Relaxed structures: LiTlS

Shear strain was applied to LiTlS between [0001] and [1-100]. The strain is the decrease of the right angle between them, in hundredths of a radian. Indices refer to the conventional cell of the ordered crystal (P3m1). Only the atoms relaxed in the strained cells.

LiTlS (P3m1), relaxed in MS1 (VASP):
{"group": "P3m1", "cell": {"a": 3.97, "c": 5.373}, "sites": [["Li", "1b", "1/3", "2/3", 0.9203], ["S", "1a", 0, 0, 0.8018], ["Tl", "1c", "2/3", "1/3", 0.4566]]}

LiTlS (P3m1), relaxed in r2SCAN+D4 (our DFT code):
{"group": "P3m1", "cell": {"a": 3.96, "c": 5.253}, "sites": [["Li", "1b", "1/3", "2/3", 0.9261], ["S", "1a", 0, 0, 0.8005], ["Tl", "1c", "2/3", "1/3", 0.4521]]}

LiTlS (P3m1), +1.12% shear strain between [0001] and [1-100], relaxed in r2SCAN (our DFT code):
{"group": "Cm", "cell": {"a": 6.885, "b": 3.975, "c": 5.405, "beta": 90.64}, "sites": [["Li", "2a", 0.0017, 0, 0.921], ["S", "2a", 0.3338, 0, 0.7978], ["Tl", "2a", 0.1645, 0.5, 0.46]]}

LiTlS (P3m1), +1.12% shear strain between [0001] and [1-100], relaxed in PBEsol (our DFT code):
{"group": "Cm", "cell": {"a": 6.828, "b": 3.942, "c": 5.093, "beta": 90.64}, "sites": [["Li", "2a", 0.0016, 0, 0.9331], ["S", "2a", 0.3337, 0, 0.7994], ["Tl", "2a", 0.1647, 0.5, 0.4462]]}

LiTlS (P3m1), +1.12% shear strain between [0001] and [1-100], relaxed in MS1 (VASP):
{"group": "Cm", "cell": {"a": 6.903, "b": 3.985, "c": 5.389, "beta": 90.64}, "sites": [["Li", "2a", 0.0036, 0, 0.9089], ["S", "2a", 0.3342, 0, 0.8083], ["Tl", "2a", 0.1621, 0.5, 0.4615]]}

LiTlS (P3m1), +1.12% shear strain between [0001] and [1-100], relaxed in r2SCAN+D4 (our DFT code):
{"group": "Cm", "cell": {"a": 6.86, "b": 3.96, "c": 5.253, "beta": 90.64}, "sites": [["Li", "2a", 0.0016, 0, 0.9261], ["S", "2a", 0.3337, 0, 0.8005], ["Tl", "2a", 0.1647, 0.5, 0.4521]]}

LiTlS (P3m1), +2.25% shear strain between [0001] and [1-100], relaxed in r2SCAN (our DFT code):
{"group": "Cm", "cell": {"a": 6.886, "b": 3.975, "c": 5.406, "beta": 91.29}, "sites": [["Li", "2a", 0.0033, 0, 0.921], ["S", "2a", 0.3343, 0, 0.7978], ["Tl", "2a", 0.1623, 0.5, 0.46]]}

LiTlS (P3m1), +2.25% shear strain between [0001] and [1-100], relaxed in PBEsol (our DFT code):
{"group": "Cm", "cell": {"a": 6.828, "b": 3.942, "c": 5.093, "beta": 91.29}, "sites": [["Li", "2a", 0.0032, 0, 0.9331], ["S", "2a", 0.334, 0, 0.7994], ["Tl", "2a", 0.1628, 0.5, 0.4462]]}

LiTlS (P3m1), +2.25% shear strain between [0001] and [1-100], relaxed in MS1 (VASP):
{"group": "Cm", "cell": {"a": 6.903, "b": 3.985, "c": 5.389, "beta": 91.29}, "sites": [["Li", "2a", 0.0048, 0, 0.9084], ["S", "2a", 0.3348, 0, 0.8085], ["Tl", "2a", 0.1604, 0.5, 0.4618]]}

LiTlS (P3m1), +2.25% shear strain between [0001] and [1-100], relaxed in r2SCAN+D4 (our DFT code):
{"group": "Cm", "cell": {"a": 6.86, "b": 3.96, "c": 5.253, "beta": 91.29}, "sites": [["Li", "2a", 0.0031, 0, 0.9261], ["S", "2a", 0.3341, 0, 0.8005], ["Tl", "2a", 0.1627, 0.5, 0.4521]]}

LiTlS (P3m1), +3.38% shear strain between [0001] and [1-100], relaxed in r2SCAN (our DFT code):
{"group": "Cm", "cell": {"a": 6.886, "b": 3.975, "c": 5.406, "beta": 91.94}, "sites": [["Li", "2a", 0.005, 0, 0.9209], ["S", "2a", 0.3348, 0, 0.7978], ["Tl", "2a", 0.1602, 0.5, 0.4599]]}

LiTlS (P3m1), +3.38% shear strain between [0001] and [1-100], relaxed in PBEsol (our DFT code):
{"group": "Cm", "cell": {"a": 6.829, "b": 3.942, "c": 5.094, "beta": 91.94}, "sites": [["Li", "2a", 0.0047, 0, 0.9331], ["S", "2a", 0.3344, 0, 0.7993], ["Tl", "2a", 0.1609, 0.5, 0.4463]]}

LiTlS (P3m1), +3.38% shear strain between [0001] and [1-100], relaxed in r2SCAN+D4 (our DFT code):
{"group": "Cm", "cell": {"a": 6.861, "b": 3.96, "c": 5.254, "beta": 91.94}, "sites": [["Li", "2a", 0.0047, 0, 0.9262], ["S", "2a", 0.3345, 0, 0.8005], ["Tl", "2a", 0.1608, 0.5, 0.452]]}
